Relaxed structures: Ru2AsS

In Ru2AsS, every S atom was replaced by O, Se or Te. Each began in the structure of Ru2AsS, and the atoms and the lattice relaxed within its symmetry.

Ru2AsSe (Pmm2), held on the lattice of Ru2AsS, relaxed in LDA:
{"group": "Pmm2", "cell": {"a": 2.853, "b": 3.514, "c": 5.831}, "sites": [["As", "1c", 0.5, 0, 0.0128], ["Ru", "1a", 0, 0, 0.6917], ["Ru", "1b", 0, 0.5, 0.1313], ["Se", "1d", 0.5, 0.5, 0.4975]]}
